Monoclinic Mn2Fe2Pt5Ni7 from first principles

Mn2Fe2Pt5Ni7 was modelled from Fe4Pt5Ni7 (Cmm2; itself made from Ni3Fe by substitution) by replacing 50% of the Fe by Mn in an ordered pattern.

Method
We optimised the atoms and lattice with plane-wave PBEsol, keeping the symmetry. For comparison we relaxed it with the machine-learned potential PET-OMat-S and r2SCAN.

Computing times, on virtual CPUs of a shared Intel Xeon (Granite Rapids) server
Method | k-points | One run
PBEsol | 6×6×4 | 3.9 min on 16 CPUs
r2SCAN | 6×6×4 | 2.5 min on 16 CPUs
PET-OMat-S | n/a | under 1 s on 1 CPU
One run is the wall time to compute the 16-atom cell from scratch, at fixed geometry with those k-points, plus any analysis of its bands, orbitals and charges, which differs between methods.

The formation energy's elemental references include antiferromagnetic fcc Mn. The spins were started parallel, and another order may lie lower.

Properties
Method | Formation energy (eV/atom) | Spin moment per atom (μB) | Volume per atom (Å³) | Bulk modulus (GPa)
PBEsol | −0.177 | 1.17 | 12.37 | n/a
PET-OMat-S | −0.211 | n/a | 12.85 | 165
r2SCAN | −0.315 | 1.35 | 12.76 | n/a

It has no band gap in PBEsol, and the states at the Fermi level are mainly Ni d and Pt d.

Stability
At 0 K, PET-OMat-S finds no imaginary vibration in a supercell of 64 atoms. Its PBEsol energy of mixing from Fe4Pt5Ni7 and Mn4Pt5Ni7 in the Cmm2 structure is −5 meV/atom.

Structure
data_Mn2Fe2Pt5Ni7
_symmetry_space_group_name_H-M 'P2'
_symmetry_Int_Tables_number 3
_cell_length_a 5.181
_cell_length_b 7.362
_cell_length_c 5.188
_cell_angle_alpha 90
_cell_angle_beta 91.15
_cell_angle_gamma 90
loop_
_atom_site_label
_atom_site_fract_x
_atom_site_fract_y
_atom_site_fract_z
Mn1 0 0.0095 0.5
Fe1 0 0.4887 0.5
Fe2 0.5 0.0112 0
Mn2 0.5 0.4902 0
Ni1 0.2499 0.7459 0.2497
Ni2 0.2537 0.2543 0.7462
Ni3 0.5 0.4928 0.5
Ni4 0.2549 0.255 0.2551
Pt1 0.2545 0.7442 0.7452
Pt2 0.5 0.0095 0.5
Pt3 0 0.0105 0
Pt4 0 0.4889 0